Tetragonal MnCuZn2 from first principles

The starting structure is that of MnZn (Pm-3m), with 1/2 of the Mn replaced by Cu in one ordered arrangement.

The geometry is from PBE (GPAW, 550 eV cutoff) under symmetry constraints. Values from the machine-learned potential SevenNet-l3i5 follow a separate relaxation.

Computing times, on virtual CPUs of a shared server
Method | k-points | One run
PBE (GPAW) | 13×13×5 | 5.1 min on 2 CPUs
SevenNet-l3i5 | n/a | under 1 s on 1 CPU
One run is the wall time to compute the 4-atom cell from scratch, at fixed geometry with those k-points, plus any analysis of its bands, orbitals and charges, which differs between methods.

The density of states is a broadened average over interpolated bands, and can be 20% or more from the value at the Fermi level itself. PBE: This metal's shear constants change too much with the k-mesh or smearing to give. The formation energy's elemental references include antiferromagnetic fcc Mn. The Fermi velocity is from interpolated bands, which at times puts it 10 to 20% too low. Bulk MnCuZn2 was computed with parallel spins. At its relaxed geometry under PBE, the lower of two antiparallel starts ends within 15 meV per magnetic atom, so the true order is left open.

data_MnCuZn2
_symmetry_space_group_name_H-M 'P4/mmm'
_symmetry_Int_Tables_number 123
_cell_length_a 2.713
_cell_length_b 2.713
_cell_length_c 7.184
_cell_angle_alpha 90
_cell_angle_beta 90
_cell_angle_gamma 90
loop_
_atom_site_label
_atom_site_fract_x
_atom_site_fract_y
_atom_site_fract_z
Mn1 0 0 0
Cu1 0 0 0.5
Zn1 0.5 0.5 0.2518

Property | PBE | SevenNet-l3i5
Formation energy (eV/atom) | −0.018 | −0.016
Spin moment per atom (μB) | 0.68 | n/a
Volume per atom (Å³) | 13.21 | 13.23
Bulk modulus (GPa) | 111 | 106
Density of states at E_F (states/eV per atom) | 0.49 | n/a
Highest phonon at Γ (cm⁻¹) | 236 | 240
Mean Fermi velocity (10⁵ m/s) | 5.3 | n/a

It has no band gap in PBE.

At 0 K, PBE finds no imaginary vibration at the zone centre.